Relaxed structures: Ba3SrMg4

One point defect at a time was put into Ba3SrMg4: Mg vacancy (14-fold site); Ba vacancy (14-fold site); H interstitial. The perfect cell has 32 atoms. Its lattice was held, and the atoms relaxed.

Ba3SrMg4 (P4/mmm), relaxed in r2SCAN:
{"group": "P4/mmm", "cell": {"a": 4.343, "c": 17.225}, "sites": [["Ba", "1a", 0, 0, 0], ["Ba", "2g", 0, 0, 0.2574], ["Mg", "2h", 0.5, 0.5, 0.128], ["Mg", "2h", 0.5, 0.5, 0.3879], ["Sr", "1b", 0, 0, 0.5]]}

Ba3SrMg4 (P4/mmm), relaxed in PBEsol:
{"group": "P4/mmm", "cell": {"a": 4.23, "c": 17.051}, "sites": [["Ba", "1a", 0, 0, 0], ["Ba", "2g", 0, 0, 0.2559], ["Mg", "2h", 0.5, 0.5, 0.1279], ["Mg", "2h", 0.5, 0.5, 0.3844], ["Sr", "1b", 0, 0, 0.5]]}

A neutral Mg vacancy (14-fold site) in Ba3SrMg4 (P4/mmm), 32-atom cell, relaxed in r2SCAN:
{"group": "I4mm", "cell": {"a": 8.686, "c": 34.45}, "sites": [["Ba", "8c", 0.2465, 0.2465, 0.1218], ["Ba", "8c", 0.2472, 0.2472, 0.7502], ["Ba", "8c", 0.2497, 0.2497, 0.8782], ["Mg", "2a", 0, 0, 0.0534], ["Mg", "2a", 0, 0, 0.1896], ["Mg", "2a", 0, 0, 0.3098], ["Mg", "2a", 0, 0, 0.5622], ["Mg", "2a", 0, 0, 0.6828], ["Mg", "2a", 0, 0, 0.8168], ["Mg", "2a", 0, 0, 0.9435], ["Mg", "4b", 0, 0.5, 0.0558], ["Mg", "4b", 0, 0.5, 0.1862], ["Mg", "4b", 0, 0.5, 0.3143], ["Mg", "4b", 0, 0.5, 0.4436], ["Sr", "8c", 0.2472, 0.2472, 0.4998]]}

A neutral Mg vacancy (14-fold site) in Ba3SrMg4 (P4/mmm), 32-atom cell, relaxed in PBEsol:
{"group": "I4mm", "cell": {"a": 8.461, "c": 34.102}, "sites": [["Ba", "8c", 0.2469, 0.2469, 0.1222], ["Ba", "8c", 0.2472, 0.2472, 0.7503], ["Ba", "8c", 0.2492, 0.2492, 0.3778], ["Mg", "2a", 0, 0, 0.0553], ["Mg", "2a", 0, 0, 0.1889], ["Mg", "2a", 0, 0, 0.31], ["Mg", "2a", 0, 0, 0.5625], ["Mg", "2a", 0, 0, 0.6835], ["Mg", "2a", 0, 0, 0.8166], ["Mg", "2a", 0, 0, 0.9418], ["Mg", "4b", 0, 0.5, 0.0574], ["Mg", "4b", 0, 0.5, 0.1862], ["Mg", "4b", 0, 0.5, 0.3143], ["Mg", "4b", 0, 0.5, 0.442], ["Sr", "8c", 0.2473, 0.2473, 0.4997]]}

A neutral Ba vacancy (14-fold site) in Ba3SrMg4 (P4/mmm), 32-atom cell, relaxed in r2SCAN:
{"group": "I4mm", "cell": {"a": 8.686, "c": 34.45}, "sites": [["Ba", "2a", 0, 0, 0.3691], ["Ba", "2a", 0, 0, 0.5105], ["Ba", "2a", 0, 0, 0.6263], ["Ba", "2a", 0, 0, 0.8735], ["Ba", "2a", 0, 0, 0.9934], ["Ba", "4b", 0, 0.5, 0.005], ["Ba", "4b", 0, 0.5, 0.1277], ["Ba", "4b", 0, 0.5, 0.3717], ["Mg", "8c", 0.1938, 0.1938, 0.0754], ["Mg", "8c", 0.2015, 0.2015, 0.182], ["Mg", "8c", 0.2335, 0.2335, 0.4369], ["Mg", "8c", 0.2393, 0.2393, 0.8064], ["Sr", "2a", 0, 0, 0.2553], ["Sr", "2a", 0, 0, 0.7414], ["Sr", "4b", 0, 0.5, 0.2459]]}

A neutral Ba vacancy (14-fold site) in Ba3SrMg4 (P4/mmm), 32-atom cell, relaxed in PBEsol:
{"group": "I4mm", "cell": {"a": 8.461, "c": 34.102}, "sites": [["Ba", "2a", 0, 0, 0.3672], ["Ba", "2a", 0, 0, 0.5134], ["Ba", "2a", 0, 0, 0.6262], ["Ba", "2a", 0, 0, 0.8761], ["Ba", "2a", 0, 0, 0.9925], ["Ba", "4b", 0, 0.5, 0.0045], ["Ba", "4b", 0, 0.5, 0.1273], ["Ba", "4b", 0, 0.5, 0.3722], ["Mg", "8c", 0.2008, 0.2008, 0.073], ["Mg", "8c", 0.2071, 0.2071, 0.1826], ["Mg", "8c", 0.2277, 0.2277, 0.4375], ["Mg", "8c", 0.2353, 0.2353, 0.8073], ["Sr", "2a", 0, 0, 0.2552], ["Sr", "2a", 0, 0, 0.74], ["Sr", "4b", 0, 0.5, 0.2462]]}

A neutral H interstitial in Ba3SrMg4 (P4/mmm), 32-atom cell, relaxed in r2SCAN:
33
Lattice="0 8.6862 0 -8.6862 0 0 4.3431 4.3431 17.2248" pbc="T T T"
Ba -8.654 4.342 0.016
Ba -4.314 4.342 0.017
Ba -8.654 8.687 0.016
Ba -4.314 8.688 0.017
Mg -6.485 2.172 2.205
Mg -2.14 2.172 2.225
Mg -6.485 6.515 2.225
Mg -2.14 6.515 2.29
Ba -4.376 4.279 4.428
Ba 0.094 4.28 4.429
Ba -4.376 8.75 4.428
Ba 0.094 8.75 4.429
H -6.484 2.172 4.461
Mg -2.142 6.515 6.584
Mg -6.484 2.172 6.699
Mg -2.141 2.172 6.654
Mg -6.483 6.515 6.654
Sr -4.304 4.352 8.596
Sr 0.022 4.352 8.596
Sr -4.304 8.678 8.596
Sr 0.022 8.677 8.596
Mg -2.141 6.515 10.546
Mg 2.202 6.515 10.536
Mg -2.141 10.858 10.536
Mg 2.203 10.858 10.543
Ba -4.315 4.341 12.79
Ba 0.033 4.341 12.789
Ba -4.315 8.689 12.79
Ba 0.033 8.689 12.789
Mg -2.14 6.515 15.001
Mg 2.201 6.515 15.026
Mg -2.14 10.858 15.026
Mg 2.201 10.858 15.018

A neutral H interstitial in Ba3SrMg4 (P4/mmm), 32-atom cell, relaxed in PBEsol:
33
Lattice="0 8.4609 0 -8.4609 0 0 4.2304 4.2304 17.0512" pbc="T T T"
Ba -8.434 4.233 0.017
Ba -4.198 4.233 0.008
Ba -8.434 8.458 0.017
Ba -4.198 8.458 0.008
Mg -6.309 2.115 2.134
Mg -2.092 2.115 2.194
Mg -6.31 6.346 2.194
Mg -2.091 6.346 2.258
H -6.315 2.115 4.407
Ba -4.275 4.156 4.364
Ba 0.104 4.156 4.359
Ba -4.275 8.535 4.364
Ba 0.104 8.535 4.359
Mg -2.083 2.115 6.537
Mg -6.318 6.346 6.537
Mg -2.083 6.346 6.467
Mg -6.318 2.115 6.62
Sr -4.188 4.243 8.514
Sr 0.017 4.243 8.514
Sr -4.188 8.448 8.514
Sr 0.017 8.448 8.514
Mg -2.084 6.346 10.5
Mg 2.143 6.346 10.488
Mg -2.084 10.576 10.488
Mg 2.144 10.576 10.481
Ba -4.204 4.228 12.68
Ba 0.033 4.227 12.686
Ba -4.204 8.464 12.68
Ba 0.033 8.464 12.686
Mg -2.091 6.346 14.873
Mg 2.151 6.346 14.875
Mg -2.092 10.576 14.875
Mg 2.152 10.576 14.869
